Ti4H3F5 (P-43m)

This crystal was derived from TiH2 (Fm-3m) by replacing 62.5% of the H by F in an ordered pattern.

How was it computed?
PBEsol: plane-wave DFT (VASP), gave the structure
SevenNet-0: machine-learned potential, relaxed for itself
LDA: plane-wave DFT (GPAW), relaxed for itself

Computing times, on virtual CPUs of a shared Intel Xeon server
Method | k-points | One run
PBEsol (VASP) | 7×7×7 | not given
LDA (GPAW) | 7×7×7 | 74 s on 2 CPUs
r2SCAN (VASP) | 7×7×7 | not given
HSE06 (VASP) | 4×4×4 | not given
SevenNet-0 | n/a | under 1 s on 1 CPU
One run is the wall time to compute the 12-atom cell from scratch, at fixed geometry with those k-points, plus any analysis of its bands, orbitals and charges, which differs between methods.

A machine-learned potential finds that this structure, once disturbed, distorts and gains at least 159 meV per atom. The density of states is a broadened average over interpolated bands, and can be 20% or more from the value at the Fermi level itself.

Where are the atoms?
The crystal is cubic (P-43m). Its primitive cell in JSON:
{"lattice_angstrom": [[-3.4315, 0.0, 3.4315], [-3.4315, 0.0, -3.4315], [0.0, -4.8529, 0.0]], "species": ["F", "F", "F", "F", "F", "H", "H", "H", "Ti", "Ti", "Ti", "Ti"], "fractional": [[0.75, 0.75, 0.75], [0.75, 0.25, 0.25], [0.25, 0.75, 0.25], [0.25, 0.25, 0.75], [0.25, 0.25, 0.25], [0.25, 0.75, 0.75], [0.75, 0.25, 0.75], [0.75, 0.75, 0.25], [0.9861, 0.9861, 0.9861], [0.9861, 0.5139, 0.5139], [0.5139, 0.9861, 0.5139], [0.5139, 0.5139, 0.9861]]}

What does the calculation predict?
Method | Formation energy (eV/atom) | Volume per atom (Å³) | Density of states within 0.4 eV of E_F (states/eV per atom)
PBEsol | −1.644 | 9.52 | 0.67
SevenNet-0 | −1.707 | 9.30 | n/a
LDA | −1.845 | 9.16 | 0.63

It has no band gap in PBEsol, and the states at the Fermi level are mainly Ti d.

What is known of its stability?
At 0 K, SevenNet-0 finds it unstable, with imaginary vibration at the zone centre (down to 207i cm⁻¹).